Crystal record: Mn3Co3GaSn (P4mm)

Mn3Co3GaSn was built from Mn3Co3GaGe (P4mm; itself made from Fe3Ga by substitution) by replacing Ge by Sn.

PBEsol: plane-wave DFT (GPAW), gave the structure
SevenNet-l3i5: machine-learned potential, relaxed for itself

Computing times, on virtual CPUs of a shared server
Method | k-points | One run
PBEsol (GPAW) | 10×10×6 | 4.9 min on 8 CPUs
SevenNet-l3i5 | n/a | under 1 s on 1 CPU
One run is the wall time to compute the 8-atom cell from scratch, at fixed geometry with those k-points, plus any analysis of its bands, orbitals and charges, which differs between methods.

The density of states is a broadened average over interpolated bands, and can be 20% or more from the value at the Fermi level itself. The formation energy's elemental references include antiferromagnetic fcc Mn. Bulk Mn3Co3GaSn was computed with parallel spins. At its relaxed geometry under PBEsol, one antiparallel start ends within 15 meV per magnetic atom, so the true order is left open.

The crystal is tetragonal (P4mm). Its primitive cell in POSCAR format:
Mn3Co3GaSn
1.0
0 3.888 0
0 0 3.888
6.5552 0 0
Mn Co Ga Sn
3 3 1 1
Direct
0.5 0 0.2323
0 0.5 0.2323
0.5 0.5 0.5115
0.5 0.5 0.0006
0.5 0 0.7642
0 0.5 0.7642
0 0 0.9866
0 0 0.5083

Property | PBEsol | SevenNet-l3i5
Formation energy (eV/atom) | 0.030 | −0.006
Spin moment per atom (μB) | 1.31 | n/a
Volume per atom (Å³) | 12.39 | 12.49
Bulk modulus (GPa) | n/a | 191
Density of states at E_F (states/eV per atom) | 1.04 | n/a

It has no band gap in PBEsol, and the states at the Fermi level are mainly Co d and Mn d. Local-orbital LDA in the program CP2K has no result, as it didn't converge within the allowed steps.

At 0 K, SevenNet-l3i5 finds no imaginary vibration in a supercell of 64 atoms. In PBEsol it is unstable against its elements.